Ba6Pd2Zn (P-31m)

The starting structure is a calculated one from the Alexandria database (agm005712597).

Structure relaxed by r2SCAN in our DFT code. Also run on that structure: the hybrid HSE06 (our DFT code). Relaxed separately: PBEsol (our DFT code) and the machine-learned potential MACE-MPA-0.

Computing times, on virtual CPUs of a shared AMD EPYC server
Method | k-points | One run
r2SCAN (our DFT code) | 5×5×5 | 91 s on 1 CPU
r2SCAN (VASP) | 5×5×5 | not given
PBEsol (our DFT code) | 5×5×5 | 71 s on 1 CPU
r2SCAN (our DFT code, second run) | 5×5×5 | 46 s on 1 CPU
HSE06 (our DFT code) | 5×5×5 | 40 s on 8 CPUs
HISS (our DFT code) | 5×5×5 | 41 s on 8 CPUs
MACE-MPA-0 | n/a | under 1 s on 1 CPU
One run is the wall time to compute the 9-atom cell from scratch, at fixed geometry with those k-points, plus any analysis of its bands, orbitals and charges, which differs between methods.

HSE06 tends to make a metal's bands too wide and its moments too large, so a GGA is often nearer to measurement. The density of states is a broadened average over interpolated bands, and can be 20% or more from the value at the Fermi level itself.

The crystal is trigonal (P-31m). Its primitive cell in extended XYZ format, in Å:
9
Lattice="8.0384 0 0 -4.0192 6.9615 0 0 0 7.6518" pbc="T T T"
Zn 0 0 3.826
Pd 0 4.641 0
Pd 4.019 2.32 0
Ba 2.78 0 1.788
Ba 5.259 0 5.864
Ba -1.39 2.407 1.788
Ba -2.629 4.554 5.864
Ba 2.629 4.554 1.788
Ba 1.39 2.407 5.864

Property | r2SCAN | HSE06 | PBEsol | MACE-MPA-0
Formation energy (eV/atom) | −0.321 | n/a | −0.269 | −0.302
Volume per atom (Å³) | 47.58 | n/a | 44.37 | 48.55
Bulk modulus (GPa) | n/a | n/a | 17 | 14
Density of states at E_F (states/eV per atom) | 0.56 | 0.47 | 0.56 | n/a
Shear modulus (GPa) | n/a | n/a | 8 | 7
Debye temperature from elasticity (K) | n/a | n/a | 126 | 117
Highest phonon at Γ (cm⁻¹) | n/a | n/a | 105 | 95

It has no band gap in r2SCAN. It has none in HSE06 or HISS either.

At 0 K, PBEsol finds no imaginary vibration at the zone centre.